Relaxed structures: Ba2RuNbO6

Biaxial strain was applied to Ba2RuNbO6 in the (001) plane. Positive strain is tensile. The atoms and the rest of the lattice relaxed, so that the only stress is the imposed one.

Ba2RuNbO6 (P4/mmm), spin-polarized, relaxed in PBE (GPAW):
{"group": "P4/mmm", "cell": {"a": 4.102, "c": 8.1}, "sites": [["Ba", "2h", 0.5, 0.5, 0.2343], ["Nb", "1b", 0, 0, 0.5], ["O", "2e", 0, 0.5, 0.5], ["O", "2f", 0, 0.5, 0], ["O", "2g", 0, 0, 0.2569], ["Ru", "1a", 0, 0, 0]]}

Ba2RuNbO6 (P4/mmm), +1% biaxial strain in the (001) plane, spin-polarized, relaxed in PBE (GPAW):
{"group": "P4/mmm", "cell": {"a": 4.143, "c": 8.058}, "sites": [["Ba", "2h", 0.5, 0.5, 0.2346], ["Nb", "1b", 0, 0, 0.5], ["O", "2e", 0, 0.5, 0.5], ["O", "2f", 0, 0.5, 0], ["O", "2g", 0, 0, 0.2569], ["Ru", "1a", 0, 0, 0]]}

Ba2RuNbO6 (P4/mmm), +2% biaxial strain in the (001) plane, spin-polarized, relaxed in PBE (GPAW):
{"group": "P4/mmm", "cell": {"a": 4.184, "c": 8.018}, "sites": [["Ba", "2h", 0.5, 0.5, 0.2348], ["Nb", "1b", 0, 0, 0.5], ["O", "2e", 0, 0.5, 0.5], ["O", "2f", 0, 0.5, 0], ["O", "2g", 0, 0, 0.2568], ["Ru", "1a", 0, 0, 0]]}

Ba2RuNbO6 (P4/mmm), +3% biaxial strain in the (001) plane, spin-polarized, relaxed in PBE (GPAW):
{"group": "P4/mmm", "cell": {"a": 4.225, "c": 7.981}, "sites": [["Ba", "2h", 0.5, 0.5, 0.235], ["Nb", "1b", 0, 0, 0.5], ["O", "2e", 0, 0.5, 0.5], ["O", "2f", 0, 0.5, 0], ["O", "2g", 0, 0, 0.2567], ["Ru", "1a", 0, 0, 0]]}

Ba2RuNbO6 (P4/mmm), +3% biaxial strain in the (001) plane, other dimensions held, spin-polarized, relaxed in PBE (GPAW):
{"group": "P4/mmm", "cell": {"a": 4.225, "c": 8.1}, "sites": [["Ba", "2h", 0.5, 0.5, 0.2343], ["Nb", "1b", 0, 0, 0.5], ["O", "2e", 0, 0.5, 0.5], ["O", "2f", 0, 0.5, 0], ["O", "2g", 0, 0, 0.258], ["Ru", "1a", 0, 0, 0]]}
